Relaxed structures: BaSn3

Films of BaSn3 with (0001) faces were cut to different thicknesses. Each has the bulk's composition, and bare surfaces. The in-plane lattice was held at the bulk's, and all atoms relaxed.

BaSn3 (P63/mmc), relaxed in r2SCAN (VASP):
{"group": "P6_3/mmc", "cell": {"a": 7.367, "c": 5.528}, "sites": [["Ba", "2c", "1/3", "2/3", 0.25], ["Sn", "6h", 0.1377, 0.2754, 0.75]]}

The (0001) surface of BaSn3 (P63/mmc), 5.4 Å film, relaxed in r2SCAN (VASP):
8
Lattice="7.3663 0 0 -3.6831 6.3794 0 0 0 15.694" pbc="T T F"
Ba 0 4.253 6.383
Sn 1.576 0.91 6.625
Sn 5.79 0.91 6.625
Sn 3.683 4.559 6.625
Sn 0 1.82 9.069
Sn -2.107 5.469 9.069
Sn 2.107 5.469 9.069
Ba 3.683 2.126 9.311

The (0001) surface of BaSn3 (P63/mmc), 5.4 Å film, relaxed in PBEsol (VASP):
8
Lattice="7.1862 0 0 -3.5931 6.2235 0 0 0 15.694" pbc="T T F"
Ba 0 4.149 6.227
Sn 1.623 0.937 6.65
Sn 5.563 0.937 6.65
Sn 3.593 4.349 6.65
Sn 0 1.874 9.044
Sn -1.97 5.286 9.044
Sn 1.97 5.286 9.044
Ba 3.593 2.074 9.467

The (0001) surface of BaSn3 (P63/mmc), 8.1 Å film, relaxed in r2SCAN (VASP):
12
Lattice="7.3663 0 0 -3.6831 6.3794 0 0 0 18.3881" pbc="T T F"
Sn 1.51 0.872 6.552
Sn 5.856 0.872 6.552
Ba 0 4.253 6.637
Sn 3.683 4.636 6.552
Sn 0 1.834 9.194
Ba 3.683 2.126 9.194
Sn -2.095 5.462 9.194
Sn 2.095 5.462 9.194
Sn 1.51 0.872 11.836
Sn 5.856 0.872 11.836
Ba 0 4.253 11.751
Sn 3.683 4.636 11.836

The (0001) surface of BaSn3 (P63/mmc), 8.1 Å film, relaxed in PBEsol (VASP):
12
Lattice="7.1862 0 0 -3.5931 6.2235 0 0 0 18.3881" pbc="T T F"
Sn 1.521 0.878 6.593
Sn 5.665 0.878 6.593
Ba 0 4.149 6.626
Sn 3.593 4.467 6.593
Sn 0 1.853 9.194
Ba 3.593 2.074 9.194
Sn -1.988 5.297 9.194
Sn 1.988 5.297 9.194
Sn 1.521 0.878 11.796
Sn 5.665 0.878 11.796
Ba 0 4.149 11.762
Sn 3.593 4.467 11.796

The (0001) surface of BaSn3 (P63/mmc), 10.8 Å film, relaxed in r2SCAN (VASP):
16
Lattice="7.3663 0 0 -3.6831 6.3794 0 0 0 21.0821" pbc="T T F"
Sn 1.482 0.856 6.384
Sn 5.884 0.856 6.384
Sn 3.683 4.668 6.384
Ba 0 4.253 6.567
Sn 0 1.736 9.114
Sn -2.18 5.511 9.114
Sn 2.18 5.511 9.114
Ba 3.683 2.126 9.278
Ba 0 4.253 11.805
Sn 1.504 0.868 11.968
Sn 5.863 0.868 11.968
Sn 3.683 4.643 11.968
Ba 3.683 2.126 14.516
Sn 0 1.712 14.698
Sn -2.201 5.524 14.698
Sn 2.201 5.524 14.698

The (0001) surface of BaSn3 (P63/mmc), 10.8 Å film, relaxed in PBEsol (VASP):
16
Lattice="7.1862 0 0 -3.5931 6.2235 0 0 0 21.0821" pbc="T T F"
Sn 1.493 0.862 6.444
Sn 5.693 0.862 6.444
Sn 3.593 4.499 6.444
Ba 0 4.149 6.597
Sn 0 1.742 9.138
Sn -2.085 5.353 9.138
Sn 2.085 5.353 9.138
Ba 3.593 2.074 9.293
Ba 0 4.149 11.79
Sn 1.508 0.871 11.944
Sn 5.678 0.871 11.944
Sn 3.593 4.482 11.944
Ba 3.593 2.074 14.485
Sn 0 1.724 14.638
Sn -2.1 5.361 14.638
Sn 2.1 5.361 14.638
